Orthorhombic Ni2AgCu3F12 from first principles

The starting structure is that of LiCu5F12 (Cmmm), with the Cu on one of its sites replaced by Ni, and Li replaced by Ag.

VASP relaxed the atoms and the lattice in PBE+U, with PBE PAW potentials (F, Ni_pv, Cu, Ag), a 520 eV cutoff, Gaussian smearing of 0.05 eV, U = 6.2 eV on Ni d and 5×5×3 k-points along the computed cell's own vectors. r2SCAN was run once at that geometry, with no U, from the same starting spins. The spins are collinear and spin–orbit coupling is left out, so no moment has an orbital part. An atom's moment is the part within a sphere round it, so the atoms' moments needn't add up to the cell's. In a test, such moments on V to Ni lay typically 0.2 to 0.4 μB from measured ordered moments. In a test, a search of spin orders like the one below ended with antiparallel spins for three in four known antiferromagnets, and with parallel ones for seven in eight ferromagnets.

Computing times, on virtual CPUs of a shared Intel Xeon server
Method | k-points | Work | Runs | Total CPU time
PBE+U (VASP) | 5×5×3 | 1 cell of 18 atoms, relaxed | 18 | 14 h
r2SCAN (VASP) | 5×5×3 | 1 cell of 18 atoms, fixed geometry | 1 | 98 min
A total includes any relaxation, mostly from another method's geometry, and further runs for band edges, spin states, other properties or references, whose cells and meshes can differ.

In a metal, r2SCAN tends to overstate moments. The PBE+U formation energy is against the pure elements, each relaxed by the same method but with no U on Ni. It includes the fitted corrections of Wang et al. (2021) that the Materials Project uses: −0.462 eV for each F and −2.541 eV for each Ni. In a test on known compounds, such values lay typically 0.05 eV per atom from measured enthalpies, and over 0.18 in one case of ten. It doesn't show whether the crystal is stable against other compounds.

The crystal is orthorhombic, Cmmm (No. 65), with a = 6.796 Å, b = 6.919 Å, c = 9.510 Å. These and the sites are of the conventional cell, and the computed one has 18 atoms.

Element | Site | Position | Spin moment in PBE+U (μB) | Spin moment in r2SCAN (μB)
F | 4h | 0.1888, 0, 1/2 | −0.15 | −0.10
F | 8o | 0.2039, 0, 0.1944 | −0.06 | −0.03
F | 8n | 0, 0.3119, 0.3429 | −0.07 | 0.08
F | 4i | 0, 0.3220, 0 | −0.03 | 0.07
Ni | 4l | 0, 1/2, 0.1750 | 1.83 | 1.74
Cu | 4k | 0, 0, 0.3408 | −0.78 | −0.81
Cu | 2c | 0, 1/2, 1/2 | −0.80 | 0.78
Ag | 2a | 0, 0, 0 | −0.38 | 0.08

Net spin moment of the 18-atom cell: PBE+U gives 0.00 μB, r2SCAN gives 2.91 μB
Formation energy: PBE+U gives −1.915 eV/atom
Volume: PBE+U gives 12.42 Å³ per atom

In PBE+U the state given has antiparallel spins that cancel, and no gap or one of under 0.1 eV. Its spins started with sizes of 3 μB on Ni and 1 μB on Cu. The crystal was first relaxed from a start with parallel spins, and two other patterns of signs were then tried at that geometry. The lower lay 29 meV per atom of Cu or Ni below the first state, so it was relaxed in its turn and is the one given. The first had parallel spins, with a net moment of 7.50 μB for this cell. An order that wasn't tried may lie lower. The relaxation kept the symmetry of the atoms and their starting spins. Any distortions of under 0.02 Å were then averaged out. r2SCAN reached another spin state than PBE+U did.